Relaxed structures: SrCo2Ga5

One point defect at a time was put into SrCo2Ga5: Ga vacancy (8-fold site); Co-on-Ga antisite (8-fold site). The perfect cell has 32 atoms. Its lattice was held, and the atoms relaxed.

A neutral Ga vacancy (8-fold site) in SrCo2Ga5 (Immm), 32-atom cell, relaxed in PBEsol:
31
Lattice="-3.9638 -6.8527 0 -3.9638 6.8527 0 3.9638 0 -9.9399" pbc="T T T"
Sr 0 0.002 -9.934
Ga 0 3.406 -9.915
Ga -1.983 -2.11 -8.351
Ga 1.983 -2.109 -8.351
Ga -2.012 2.089 -8.232
Ga 2.012 2.089 -8.232
Co 0 -3.463 -7.704
Co 0 3.455 -7.645
Co -1.941 -0.024 -7.259
Co 1.941 -0.024 -7.259
Ga 0 -1.356 -6.61
Ga -3.964 -1.186 -6.629
Ga 0 1.35 -6.507
Sr -1.974 -3.425 -4.967
Ga -5.9 0.008 -5.01
Ga -2.028 0.008 -5.01
Sr -1.99 3.427 -4.967
Ga 0 -1.322 -3.358
Ga 0 1.335 -3.428
Ga -3.964 -1.347 -3.342
Ga -3.964 1.299 -3.205
Co -5.943 0 -2.754
Co -1.985 0 -2.754
Co -3.964 -3.442 -2.259
Co -3.964 3.438 -2.229
Ga -5.947 -2.087 -1.617
Ga -1.981 -2.087 -1.617
Ga -5.968 2.102 -1.648
Ga -1.96 2.102 -1.648
Ga -3.964 -3.456 -0.006
Sr 0 0 -0.004

A neutral Ga vacancy (8-fold site) in SrCo2Ga5 (Immm), 32-atom cell, relaxed in r2SCAN:
31
Lattice="-4.0166 -6.8568 0 -4.0166 6.8568 0 4.0166 0 -10.0776" pbc="T T T"
Sr 0 -6.836 -10.075
Sr 0 0.014 -10.07
Ga 0 3.429 -10.044
Ga -2.017 -2.118 -8.45
Ga 2.017 -2.118 -8.45
Ga -2.039 2.096 -8.262
Ga 2.039 2.096 -8.262
Co 0 -3.468 -7.859
Co 0 3.446 -7.779
Co -1.967 -0.036 -7.332
Co 1.967 -0.036 -7.332
Ga 0 -1.357 -6.777
Ga -4.017 -1.187 -6.775
Ga 0 1.352 -6.592
Ga -5.995 -0.004 -5.086
Ga -2.038 -0.004 -5.086
Sr -1.999 -3.416 -5.033
Sr -2.018 3.441 -5.033
Ga 0 1.335 -3.479
Ga -4.017 -1.341 -3.327
Ga 0 -1.313 -3.311
Ga -4.017 1.287 -3.218
Co -6.019 -0.007 -2.836
Co -2.014 -0.007 -2.836
Co -4.017 -3.449 -2.261
Co -4.017 3.427 -2.215
Ga -6.053 2.112 -1.76
Ga -1.981 2.112 -1.76
Ga -6.027 -2.094 -1.665
Ga -2.006 -2.094 -1.665
Ga -4.017 -3.452 -0.014

A neutral Co-on-Ga antisite (8-fold site) in SrCo2Ga5 (Immm), 32-atom cell, spin-polarized, relaxed in PBEsol:
32
Lattice="-3.9638 -6.8527 0 -3.9638 6.8527 0 3.9638 0 -9.9399" pbc="T T T"
Ga 0 -3.419 -9.906
Sr 0 0.023 -9.938
Ga 0 3.423 -9.925
Ga -1.966 -2.114 -8.36
Ga 1.966 -2.114 -8.36
Ga -1.994 2.091 -8.189
Ga 1.994 2.091 -8.189
Co 0 3.408 -7.674
Co 0 -3.539 -7.622
Co -1.986 -0.028 -7.246
Co 1.986 -0.028 -7.246
Ga 0 -1.338 -6.659
Co -3.964 1.196 -6.711
Ga -3.964 -1.331 -6.636
Ga 0 1.319 -6.491
Sr -1.968 -3.393 -4.968
Ga -5.782 0.114 -5.006
Ga -2.146 0.114 -5.006
Sr -1.995 3.459 -4.968
Ga 0 1.338 -3.453
Ga -3.964 -1.345 -3.299
Ga 0 -1.301 -3.331
Ga -3.964 1.342 -3.313
Co -5.939 0 -2.747
Co -1.988 0 -2.747
Co -3.964 -3.447 -2.231
Co -3.964 3.44 -2.241
Ga -5.965 2.105 -1.665
Ga -1.963 2.105 -1.665
Ga -5.947 -2.085 -1.589
Ga -1.981 -2.085 -1.589
Sr 0 -0.002 -0.007

A neutral Co-on-Ga antisite (8-fold site) in SrCo2Ga5 (Immm), 32-atom cell, spin-polarized, relaxed in r2SCAN (doubtful):
32
Lattice="-4.0166 -6.8568 0 -4.0166 6.8568 0 4.0166 0 -10.0776" pbc="T T T"
Ga 0 -3.392 -10.061
Sr 0 0.035 -10.072
Ga 0 3.44 -10.065
Ga -2 -2.102 -8.466
Ga 2 -2.102 -8.466
Ga -1.997 2.123 -8.259
Ga 1.997 2.123 -8.259
Co 0 -3.532 -7.78
Co 0 3.401 -7.811
Co -2.037 -0.007 -7.307
Co 2.037 -0.007 -7.307
Co -4.017 1.187 -6.918
Ga -4.017 -1.346 -6.768
Ga 0 -1.333 -6.807
Ga 0 1.319 -6.57
Ga -5.903 0.069 -5.059
Ga -2.13 0.069 -5.059
Sr -1.989 -3.399 -5.037
Sr -2.027 3.458 -5.037
Ga 0 1.33 -3.491
Ga -4.017 -1.347 -3.288
Ga 0 -1.298 -3.274
Ga -4.017 1.301 -3.279
Co -6.02 -0.013 -2.809
Co -2.013 -0.013 -2.809
Co -4.017 -3.461 -2.242
Co -4.017 3.425 -2.24
Ga -6.047 2.115 -1.764
Ga -1.986 2.115 -1.764
Ga -6.024 -2.095 -1.625
Ga -2.009 -2.095 -1.625
Sr -4.017 -6.826 -0.001
